Relaxed structures: C4H5ClN2O4

Hydrostatic pressure was applied to C4H5ClN2O4. The atoms and the lattice relaxed at each pressure.

C4H5ClN2O4 (P21/c), relaxed in HSE06+D3 (VASP):
{"group": "P2_1/c", "cell": {"a": 5.189, "b": 8.556, "c": 15.231, "beta": 105.55}, "sites": [["C", "4e", 0.0152, 0.6073, 0.1275], ["C", "4e", 0.1344, 0.6909, 0.07], ["C", "4e", 0.1536, 0.1852, 0.3318], ["C", "4e", 0.1921, 0.1564, 0.8504], ["Cl", "4e", 0.4498, 0.7308, 0.8611], ["H", "4e", 0.055, 0.0163, 0.6381], ["H", "4e", 0.0928, 0.5281, 0.4186], ["H", "4e", 0.254, 0.1287, 0.2868], ["H", "4e", 0.267, 0.6354, 0.0354], ["H", "4e", 0.3204, 0.0823, 0.823], ["N", "4e", 0.0674, 0.0893, 0.9055], ["N", "4e", 0.0934, 0.6589, 0.5535], ["O", "4e", 0.1827, 0.7276, 0.3631], ["O", "4e", 0.4014, 0.1299, 0.1417], ["O", "4e", 0.4267, 0.1427, 0.5591], ["O", "4e", 0.4363, 0.6383, 0.7818]]}

C4H5ClN2O4 (P21/c), relaxed in rVV10 (our DFT code):
{"group": "P2_1/c", "cell": {"a": 5.147, "b": 8.564, "c": 15.186, "beta": 106.25}, "sites": [["C", "4e", 0.0192, 0.6057, 0.1281], ["C", "4e", 0.139, 0.6887, 0.0696], ["C", "4e", 0.1527, 0.1848, 0.3316], ["C", "4e", 0.1934, 0.1561, 0.8511], ["Cl", "4e", 0.4464, 0.7291, 0.8603], ["H", "4e", 0.0607, 0.0184, 0.6397], ["H", "4e", 0.0943, 0.5298, 0.4215], ["H", "4e", 0.2541, 0.1282, 0.2863], ["H", "4e", 0.2735, 0.6322, 0.0353], ["H", "4e", 0.3237, 0.0811, 0.8241], ["N", "4e", 0.068, 0.0886, 0.9073], ["N", "4e", 0.0968, 0.6597, 0.5514], ["O", "4e", 0.1664, 0.7292, 0.3609], ["O", "4e", 0.3998, 0.1266, 0.142], ["O", "4e", 0.4242, 0.1387, 0.5563], ["O", "4e", 0.4339, 0.6334, 0.7783]]}

C4H5ClN2O4 (P21/c), relaxed in r2SCAN+D3(BJ) (our DFT code):
{"group": "P2_1/c", "cell": {"a": 5.128, "b": 8.529, "c": 15.147, "beta": 106.24}, "sites": [["C", "4e", 0.0166, 0.6059, 0.1274], ["C", "4e", 0.136, 0.6888, 0.0691], ["C", "4e", 0.1537, 0.1851, 0.3321], ["C", "4e", 0.1921, 0.1559, 0.8512], ["Cl", "4e", 0.4487, 0.731, 0.8603], ["H", "4e", 0.0572, 0.0181, 0.6387], ["H", "4e", 0.0914, 0.5287, 0.4206], ["H", "4e", 0.2548, 0.1291, 0.2868], ["H", "4e", 0.269, 0.6325, 0.0345], ["H", "4e", 0.3206, 0.0804, 0.824], ["N", "4e", 0.0668, 0.0892, 0.907], ["N", "4e", 0.0951, 0.6601, 0.5516], ["O", "4e", 0.1743, 0.7267, 0.3614], ["O", "4e", 0.3968, 0.1275, 0.1405], ["O", "4e", 0.4253, 0.1392, 0.5587], ["O", "4e", 0.4344, 0.6391, 0.7786]]}

C4H5ClN2O4 (P21/c), at 1.5 GPa, relaxed in HSE06+D3 (VASP):
{"group": "P2_1/c", "cell": {"a": 5.08, "b": 8.424, "c": 14.836, "beta": 106.77}, "sites": [["C", "4e", 0.019, 0.601, 0.1287], ["C", "4e", 0.1408, 0.6856, 0.0703], ["C", "4e", 0.1559, 0.18, 0.3317], ["C", "4e", 0.197, 0.1596, 0.8518], ["Cl", "4e", 0.447, 0.7319, 0.8607], ["H", "4e", 0.061, 0.0242, 0.6404], ["H", "4e", 0.0963, 0.5273, 0.4217], ["H", "4e", 0.2587, 0.1227, 0.2862], ["H", "4e", 0.2776, 0.6293, 0.0362], ["H", "4e", 0.3297, 0.0844, 0.8251], ["N", "4e", 0.0695, 0.0917, 0.9075], ["N", "4e", 0.0969, 0.6623, 0.5523], ["O", "4e", 0.1734, 0.726, 0.3613], ["O", "4e", 0.399, 0.1267, 0.1397], ["O", "4e", 0.4265, 0.1401, 0.5575], ["O", "4e", 0.4322, 0.6402, 0.7783]]}

C4H5ClN2O4 (P21/c), at 1.5 GPa, relaxed in rVV10 (our DFT code):
{"group": "P2_1/c", "cell": {"a": 5.035, "b": 8.463, "c": 14.835, "beta": 107.38}, "sites": [["C", "4e", 0.0232, 0.601, 0.1295], ["C", "4e", 0.1466, 0.6845, 0.0705], ["C", "4e", 0.1556, 0.181, 0.3315], ["C", "4e", 0.1986, 0.1585, 0.8526], ["Cl", "4e", 0.4439, 0.7297, 0.8599], ["H", "4e", 0.0668, 0.0243, 0.6422], ["H", "4e", 0.0971, 0.529, 0.4245], ["H", "4e", 0.2606, 0.124, 0.286], ["H", "4e", 0.2855, 0.6272, 0.0367], ["H", "4e", 0.3335, 0.0825, 0.8265], ["N", "4e", 0.0692, 0.0906, 0.9089], ["N", "4e", 0.1022, 0.6625, 0.5509], ["O", "4e", 0.1576, 0.7285, 0.3597], ["O", "4e", 0.3983, 0.1242, 0.1409], ["O", "4e", 0.4215, 0.1372, 0.5546], ["O", "4e", 0.4294, 0.6344, 0.7754]]}

C4H5ClN2O4 (P21/c), at 1.5 GPa, relaxed in r2SCAN+D3(BJ) (our DFT code):
{"group": "P2_1/c", "cell": {"a": 5.016, "b": 8.411, "c": 14.771, "beta": 107.41}, "sites": [["C", "4e", 0.0195, 0.5994, 0.1281], ["C", "4e", 0.1428, 0.6833, 0.0694], ["C", "4e", 0.1578, 0.1796, 0.3326], ["C", "4e", 0.1982, 0.1596, 0.853], ["Cl", "4e", 0.4448, 0.7323, 0.8594], ["H", "4e", 0.0621, 0.026, 0.6405], ["H", "4e", 0.0942, 0.5273, 0.4236], ["H", "4e", 0.2626, 0.1229, 0.2872], ["H", "4e", 0.2803, 0.6262, 0.0353], ["H", "4e", 0.3313, 0.0831, 0.8267], ["N", "4e", 0.0685, 0.0921, 0.9089], ["N", "4e", 0.1, 0.6638, 0.5507], ["O", "4e", 0.1638, 0.7247, 0.3593], ["O", "4e", 0.395, 0.1246, 0.1392], ["O", "4e", 0.4263, 0.1373, 0.5576], ["O", "4e", 0.4288, 0.641, 0.7749]]}

C4H5ClN2O4 (P21/c), at 3 GPa, relaxed in HSE06+D3 (VASP):
{"group": "P2_1/c", "cell": {"a": 4.986, "b": 8.332, "c": 14.573, "beta": 107.5}, "sites": [["C", "4e", 0.0221, 0.5972, 0.1296], ["C", "4e", 0.1464, 0.6821, 0.0706], ["C", "4e", 0.158, 0.1771, 0.3316], ["C", "4e", 0.2011, 0.1612, 0.853], ["Cl", "4e", 0.4447, 0.7324, 0.8602], ["H", "4e", 0.0661, 0.029, 0.6425], ["H", "4e", 0.0987, 0.5271, 0.4244], ["H", "4e", 0.2632, 0.1195, 0.2857], ["H", "4e", 0.2868, 0.6249, 0.0369], ["H", "4e", 0.3377, 0.0851, 0.8271], ["N", "4e", 0.0707, 0.093, 0.9091], ["N", "4e", 0.1007, 0.6645, 0.5514], ["O", "4e", 0.1657, 0.7257, 0.3602], ["O", "4e", 0.3985, 0.1246, 0.1393], ["O", "4e", 0.4253, 0.1392, 0.5563], ["O", "4e", 0.4292, 0.6405, 0.7761]]}

C4H5ClN2O4 (P21/c), at 3 GPa, relaxed in rVV10 (our DFT code):
{"group": "P2_1/c", "cell": {"a": 4.958, "b": 8.386, "c": 14.596, "beta": 108.03}, "sites": [["C", "4e", 0.0258, 0.5979, 0.1308], ["C", "4e", 0.1512, 0.6818, 0.0712], ["C", "4e", 0.1579, 0.1787, 0.3311], ["C", "4e", 0.2028, 0.1597, 0.8534], ["Cl", "4e", 0.4422, 0.73, 0.8599], ["H", "4e", 0.0711, 0.0281, 0.6445], ["H", "4e", 0.1005, 0.5287, 0.4269], ["H", "4e", 0.2652, 0.1215, 0.2854], ["H", "4e", 0.293, 0.6238, 0.0378], ["H", "4e", 0.3409, 0.083, 0.828], ["N", "4e", 0.0711, 0.0916, 0.9102], ["N", "4e", 0.105, 0.6643, 0.5504], ["O", "4e", 0.1515, 0.7281, 0.3593], ["O", "4e", 0.3973, 0.1226, 0.1401], ["O", "4e", 0.4197, 0.136, 0.5533], ["O", "4e", 0.4263, 0.6348, 0.7736]]}

C4H5ClN2O4 (P21/c), at 3 GPa, relaxed in r2SCAN+D3(BJ) (our DFT code):
{"group": "P2_1/c", "cell": {"a": 4.937, "b": 8.327, "c": 14.523, "beta": 108.06}, "sites": [["C", "4e", 0.0225, 0.5956, 0.1292], ["C", "4e", 0.1479, 0.68, 0.0699], ["C", "4e", 0.1598, 0.1764, 0.3324], ["C", "4e", 0.2022, 0.1615, 0.854], ["Cl", "4e", 0.4427, 0.7331, 0.8591], ["H", "4e", 0.0669, 0.0307, 0.6424], ["H", "4e", 0.0973, 0.5268, 0.4259], ["H", "4e", 0.2669, 0.1194, 0.2867], ["H", "4e", 0.2886, 0.6224, 0.0361], ["H", "4e", 0.3387, 0.0843, 0.8283], ["N", "4e", 0.0701, 0.0936, 0.9103], ["N", "4e", 0.1032, 0.666, 0.5501], ["O", "4e", 0.1572, 0.7237, 0.3584], ["O", "4e", 0.3943, 0.1224, 0.1388], ["O", "4e", 0.425, 0.137, 0.5563], ["O", "4e", 0.4258, 0.6415, 0.773]]}

C4H5ClN2O4 (P21/c), at 4.5 GPa, relaxed in HSE06+D3 (VASP):
{"group": "P2_1/c", "cell": {"a": 4.914, "b": 8.257, "c": 14.392, "beta": 108.02}, "sites": [["C", "4e", 0.0243, 0.5937, 0.1297], ["C", "4e", 0.1498, 0.6793, 0.0701], ["C", "4e", 0.1598, 0.1739, 0.332], ["C", "4e", 0.2046, 0.1632, 0.8541], ["Cl", "4e", 0.442, 0.7336, 0.8594], ["H", "4e", 0.0704, 0.0333, 0.6432], ["H", "4e", 0.1017, 0.5267, 0.4265], ["H", "4e", 0.2665, 0.1159, 0.2859], ["H", "4e", 0.2925, 0.6218, 0.0365], ["H", "4e", 0.3435, 0.0865, 0.8284], ["N", "4e", 0.0726, 0.0943, 0.9105], ["N", "4e", 0.1022, 0.6662, 0.5502], ["O", "4e", 0.1587, 0.7246, 0.3587], ["O", "4e", 0.3987, 0.1221, 0.1391], ["O", "4e", 0.4255, 0.1388, 0.5561], ["O", "4e", 0.4265, 0.6418, 0.774]]}

C4H5ClN2O4 (P21/c), at 4.5 GPa, relaxed in rVV10 (our DFT code):
{"group": "P2_1/c", "cell": {"a": 4.896, "b": 8.322, "c": 14.415, "beta": 108.49}, "sites": [["C", "4e", 0.0279, 0.5954, 0.1318], ["C", "4e", 0.1546, 0.6796, 0.0717], ["C", "4e", 0.1597, 0.1767, 0.3308], ["C", "4e", 0.2064, 0.1608, 0.8541], ["Cl", "4e", 0.4408, 0.7305, 0.8598], ["H", "4e", 0.0747, 0.0313, 0.6463], ["H", "4e", 0.1037, 0.5286, 0.4289], ["H", "4e", 0.2687, 0.1194, 0.2848], ["H", "4e", 0.2987, 0.6211, 0.0384], ["H", "4e", 0.347, 0.0835, 0.8292], ["N", "4e", 0.073, 0.0925, 0.9112], ["N", "4e", 0.1068, 0.6657, 0.55], ["O", "4e", 0.1467, 0.7276, 0.359], ["O", "4e", 0.3965, 0.1211, 0.1396], ["O", "4e", 0.4182, 0.1354, 0.5523], ["O", "4e", 0.4237, 0.6352, 0.7722]]}

C4H5ClN2O4 (P21/c), at 4.5 GPa, relaxed in r2SCAN+D3(BJ) (our DFT code):
{"group": "P2_1/c", "cell": {"a": 4.875, "b": 8.252, "c": 14.347, "beta": 108.53}, "sites": [["C", "4e", 0.0238, 0.5916, 0.1291], ["C", "4e", 0.1504, 0.6768, 0.0694], ["C", "4e", 0.1623, 0.1728, 0.333], ["C", "4e", 0.2061, 0.1638, 0.8552], ["Cl", "4e", 0.4402, 0.7347, 0.8583], ["H", "4e", 0.0699, 0.0356, 0.643], ["H", "4e", 0.1008, 0.526, 0.428], ["H", "4e", 0.271, 0.1153, 0.2871], ["H", "4e", 0.2932, 0.6189, 0.0357], ["H", "4e", 0.3446, 0.0861, 0.8297], ["N", "4e", 0.0725, 0.0953, 0.9118], ["N", "4e", 0.1041, 0.6681, 0.5489], ["O", "4e", 0.1509, 0.7217, 0.3569], ["O", "4e", 0.3937, 0.1198, 0.1383], ["O", "4e", 0.4231, 0.6433, 0.7709], ["O", "4e", 0.4266, 0.1368, 0.5561]]}

C4H5ClN2O4 (P21/c), at 6 GPa, relaxed in HSE06+D3 (VASP):
{"group": "P2_1/c", "cell": {"a": 4.857, "b": 8.198, "c": 14.236, "beta": 108.43}, "sites": [["C", "4e", 0.0257, 0.5912, 0.1301], ["C", "4e", 0.1525, 0.6772, 0.0701], ["C", "4e", 0.1613, 0.1721, 0.3319], ["C", "4e", 0.2073, 0.1641, 0.8547], ["Cl", "4e", 0.4405, 0.7341, 0.859], ["H", "4e", 0.0728, 0.0364, 0.6442], ["H", "4e", 0.1039, 0.5268, 0.4282], ["H", "4e", 0.2694, 0.1138, 0.2855], ["H", "4e", 0.2971, 0.6192, 0.0366], ["H", "4e", 0.3479, 0.0868, 0.8292], ["N", "4e", 0.0739, 0.095, 0.9115], ["N", "4e", 0.1039, 0.6675, 0.5496], ["O", "4e", 0.154, 0.7238, 0.3581], ["O", "4e", 0.3979, 0.1208, 0.1389], ["O", "4e", 0.4239, 0.6422, 0.7725], ["O", "4e", 0.4251, 0.1382, 0.5557]]}

C4H5ClN2O4 (P21/c), at 6 GPa, relaxed in rVV10 (our DFT code):
{"group": "P2_1/c", "cell": {"a": 4.851, "b": 8.259, "c": 14.27, "beta": 108.88}, "sites": [["C", "4e", 0.0289, 0.5921, 0.1318], ["C", "4e", 0.1562, 0.6769, 0.0713], ["C", "4e", 0.1619, 0.1735, 0.3313], ["C", "4e", 0.2101, 0.1631, 0.8553], ["Cl", "4e", 0.4387, 0.732, 0.8591], ["H", "4e", 0.0777, 0.0353, 0.647], ["H", "4e", 0.1074, 0.5278, 0.4308], ["H", "4e", 0.2721, 0.1157, 0.2851], ["H", "4e", 0.3021, 0.6183, 0.0381], ["H", "4e", 0.3525, 0.0854, 0.8305], ["N", "4e", 0.0756, 0.094, 0.9125], ["N", "4e", 0.1069, 0.6675, 0.5489], ["O", "4e", 0.1419, 0.7255, 0.3577], ["O", "4e", 0.3957, 0.1189, 0.1392], ["O", "4e", 0.4198, 0.1353, 0.5523], ["O", "4e", 0.4212, 0.6369, 0.7704]]}

C4H5ClN2O4 (P21/c), at 6 GPa, relaxed in r2SCAN+D3(BJ) (our DFT code):
{"group": "P2_1/c", "cell": {"a": 4.824, "b": 8.194, "c": 14.201, "beta": 108.9}, "sites": [["C", "4e", 0.0259, 0.589, 0.1295], ["C", "4e", 0.1532, 0.6749, 0.0693], ["C", "4e", 0.1633, 0.1704, 0.333], ["C", "4e", 0.2087, 0.1653, 0.8558], ["Cl", "4e", 0.4384, 0.7355, 0.8579], ["H", "4e", 0.0737, 0.0387, 0.6439], ["H", "4e", 0.1035, 0.5259, 0.4295], ["H", "4e", 0.2734, 0.1125, 0.2869], ["H", "4e", 0.2977, 0.6168, 0.0355], ["H", "4e", 0.3489, 0.0872, 0.8304], ["N", "4e", 0.0741, 0.0962, 0.9126], ["N", "4e", 0.1052, 0.6692, 0.5482], ["O", "4e", 0.1457, 0.7211, 0.3562], ["O", "4e", 0.3941, 0.1178, 0.1382], ["O", "4e", 0.4213, 0.6439, 0.7696], ["O", "4e", 0.426, 0.1368, 0.5556]]}
